Computed properties of Cd4Hg2Se2TeS3 (C2)

This crystal was modelled from Cd2HgSeTe2 (Imm2; itself made from CdTe by substitution) by replacing 75% of the Te by S in an ordered pattern.

How was it computed?
Structure relaxed by HSE06 in our DFT code. Relaxed separately: r2SCAN (our DFT code) and the machine-learned potential SevenNet-0+D3(BJ).

Computing times, on virtual CPUs of a shared AMD EPYC server
Method | k-points | One run
HSE06 (our DFT code) | 3×3×3 | 2.1 min on 2 CPUs
r2SCAN (our DFT code) | 4×5×5 | 2.3 min on 2 CPUs
HLE17 (VASP) | 4×5×5 | not given
r2SCAN+D3(BJ) (our DFT code) | 4×5×5 | 1.9 min on 1 CPU
SevenNet-0+D3(BJ) | n/a | under 1 s on 1 CPU
One run is the wall time to compute the 12-atom cell from scratch, at fixed geometry with those k-points, plus any analysis of its bands, orbitals and charges, which differs between methods. Semilocal runs correct the energies, forces and stresses of HSE06 (our DFT code) for a coarse k-mesh, and a single run's time leaves them out.

Spin-orbit coupling is left out of the properties listed below, though the crystal holds Hg and Te. The formation energy's elemental references include the S8 molecule. The HSE06 k-mesh is coarse, which can put its gap about 0.05 eV off.

What does the calculation predict?
Property | Method and value
Band gap (eV) | HSE06 gives 1.08, r2SCAN gives 0.60
Formation energy (eV/atom) | HSE06 gives −0.566, r2SCAN gives −0.560, SevenNet-0+D3(BJ) gives −0.434
Volume per atom (Å³) | HSE06 gives 28.28, r2SCAN gives 28.23, SevenNet-0+D3(BJ) gives 28.08
Bulk modulus (GPa) | SevenNet-0+D3(BJ) gives 50

In HSE06 the gap is direct in this ordered cell. PBEsol in our DFT code disagrees on the band gap, giving 0.15 eV.

What is known of its stability?
At 0 K, HSE06 finds no imaginary vibration at the zone centre. Its HSE06 energy of mixing from Cd2HgSeTe2 and Cd2HgSeS2 in the Imm2 structure is +19 meV/atom.

Where are the atoms?
The crystal is monoclinic (C2). Its primitive cell in fractional coordinates:
a, b, c = 6.105, 6.105, 9.605 Å; α, β, γ = 108.53°, 90.01°, 89.96°
Se 0.75 0.4958 0.4916
Se 0.25 0.9989 0.4978
Cd 0.9821 0.0187 0.0129
Cd 0.5179 0.4942 0.0129
Cd 0.9798 0.3172 0.6649
Cd 0.5202 0.8477 0.6649
S 0.75 0.8348 0.1696
S 0.25 0.3313 0.1626
S 0.75 0.1699 0.8397
Te 0.25 0.6686 0.8373
Hg 0.4903 0.1621 0.3229
Hg 0.0097 0.6608 0.3229